Monoclinic Mg4V6O13 from first principles

The starting structure is that of Ca4Bi6O13 (Pm), with Bi replaced by V, and Ca replaced by Mg.

VASP relaxed the atoms and the lattice in PBE+U, with PBE PAW potentials (O, Mg, V_pv), a 520 eV cutoff, Gaussian smearing of 0.05 eV, U = 3.25 eV on V d and 5×4×5 k-points along the computed cell's own vectors. r2SCAN was run once at that geometry, with no U, from the same starting spins. The spins are collinear and spin–orbit coupling is left out, so no moment has an orbital part. An atom's moment is the part within a sphere round it, so the atoms' moments needn't add up to the cell's. In a test, such moments on V to Ni lay typically 0.2 to 0.4 μB from measured ordered moments. In a test, a search of spin orders like the one below ended with antiparallel spins for three in four known antiferromagnets, and with parallel ones for seven in eight ferromagnets.

Computing times, on virtual CPUs of a shared Intel Xeon server
Method | k-points | Work | Runs | Total CPU time
PBE+U (VASP) | 5×4×5 | 1 cell of 23 atoms, relaxed | 20 | 32 h
r2SCAN (VASP) | 5×4×5 | 1 cell of 23 atoms, fixed geometry | 1 | 2.1 h
A total includes any relaxation, mostly from another method's geometry, and further runs for band edges, spin states, other properties or references, whose cells and meshes can differ.

The atoms moved far, or the cell changed much in shape, as it relaxed. So its bonds may not be those of the starting structure. The PBE+U formation energy is against the pure elements, each relaxed by the same method but with no U on V. It includes the fitted corrections of Wang et al. (2021) that the Materials Project uses: −0.687 eV for each O and −1.700 eV for each V. In a test on known compounds, such values lay typically 0.05 eV per atom from measured enthalpies, and over 0.18 in one case of ten. It doesn't show whether the crystal is stable against other compounds.

The crystal is monoclinic (C2). Its 23-atom cell in extended XYZ format, in Å:
23
Lattice="5.1175 0 -0.0029 0 6.0104 0.0522 -2.5542 0.0699 8.1007" pbc="T T T"
O 1.825 2.979 4.524
O -0.734 3.102 3.647
O -0.708 0.063 3.621
O 1.851 6.018 4.55
O -1.271 4.719 6.172
O 1.285 1.362 1.999
O -1.231 1.476 6.108
O 1.325 4.605 2.063
O 1.27 4.524 6.74
O 3.825 1.557 1.428
O 1.331 1.365 6.806
O 3.886 4.715 1.362
O 0.993 3.005 0.035
Mg 0.331 4.519 4.811
Mg 2.889 1.562 3.359
Mg 0.318 1.551 4.763
Mg 2.876 4.529 3.407
V 0.008 0.022 1.856
V 2.57 6.058 6.314
V 2.575 3.041 6.394
V 0.013 3.039 1.775
V 2.342 4.544 0.044
V 2.342 1.466 0.026

Spin moments in μB, in the same order of atoms:
PBE+U: −0.01 0.01 0.00 0.00 0.02 −0.02 0.01 −0.01 −0.03 0.03 0.05 −0.05 0.00 0.00 0.00 0.00 0.00 1.00 −1.00 1.88 −1.88 2.29 −2.29
r2SCAN: 0.00 0.00 0.01 −0.01 0.03 −0.03 0.00 0.00 −0.04 0.04 0.07 −0.07 0.00 0.00 0.00 0.00 0.00 0.99 −0.99 1.80 −1.80 2.12 −2.12

Net spin moment of the 23-atom cell: PBE+U gives 0.00 μB, r2SCAN gives 0.00 μB
Formation energy: PBE+U gives −2.523 eV/atom
Volume: PBE+U gives 10.83 Å³ per atom

In PBE+U the state given has antiparallel spins that cancel, and a gap at the computed k-points. Its spins started with sizes of 3 μB on V. The crystal was first relaxed from a start with parallel spins, and two other patterns of signs were then tried at that geometry. The lower lay 9 meV per atom of V below the first state, so it was relaxed in its turn and is the one given. The first had parallel spins, with a net moment of 12.00 μB for this cell. So small a difference leaves the true order open. The relaxation kept the symmetry of the atoms and their starting spins. Any distortions of under 0.02 Å were then averaged out. The crystal started in the space group Pm and ended in C2. That change may belong to this one state at 0 K, and need not be seen in a sample.